Hexagonal Zr2CuZn6 from first principles

This crystal was modelled from Zr2AgZn6 (P6/mmm) by replacing Ag by Cu.

Structure relaxed by r2SCAN in our DFT code. Relaxed separately: PBEsol (our DFT code) and the machine-learned potential PET-OMAD-S.

Computing times, on virtual CPUs of a shared AMD EPYC server
Method | k-points | One run
r2SCAN (our DFT code) | 5×5×10 | 49 s on 1 CPU
PBEsol (our DFT code) | 5×5×10 | 28 s on 1 CPU
SCAN (GPAW) | 5×5×10 | not given
HSE06 (our DFT code) | 5×5×10 | 49 s on 6 CPUs
PET-OMAD-S | n/a | under 1 s on 1 CPU
One run is the wall time to compute the 9-atom cell from scratch, at fixed geometry with those k-points, plus any analysis of its bands, orbitals and charges, which differs between methods.

The resistivity is only the part that phonons cause in a perfect, ordered crystal, by the Boltzmann equation with harmonic phonons and no thermal expansion. In tests, half of 74 compounds measured 1.1 to 2 times r2SCAN's value, or 1.2 to 2.1 times PBEsol's, in part from their defects. A quarter measured more, carbides often several times as much, and a few about a third less than was computed. The mean over directions is the inverse of the mean conductivity, and is near a polycrystal's value.

Formation energy (eV/atom): r2SCAN gives −0.172, PBEsol gives −0.170, PET-OMAD-S gives −0.166
Volume per atom (Å³): r2SCAN gives 15.81, PBEsol gives 15.42, PET-OMAD-S gives 15.38
Resistivity from phonons at 300 K (mean over directions), in μΩ cm: r2SCAN gives 36.4, PBEsol gives 31.4
Bulk modulus (GPa): PBEsol gives 108, PET-OMAD-S gives 99

It has no band gap in r2SCAN. It has none in HSE06 either.

At 0 K, r2SCAN finds no imaginary vibration in a supercell of 144 atoms.

data_Zr2CuZn6
_symmetry_space_group_name_H-M 'P6/mmm'
_symmetry_Int_Tables_number 191
_cell_length_a 7.602
_cell_length_b 7.602
_cell_length_c 2.843
_cell_angle_alpha 90
_cell_angle_beta 90
_cell_angle_gamma 120
loop_
_atom_site_label
_atom_site_fract_x
_atom_site_fract_y
_atom_site_fract_z
Zn1 0 0.3225 0.5
Zr1 0.3333 0.6667 0
Cu1 0 0 0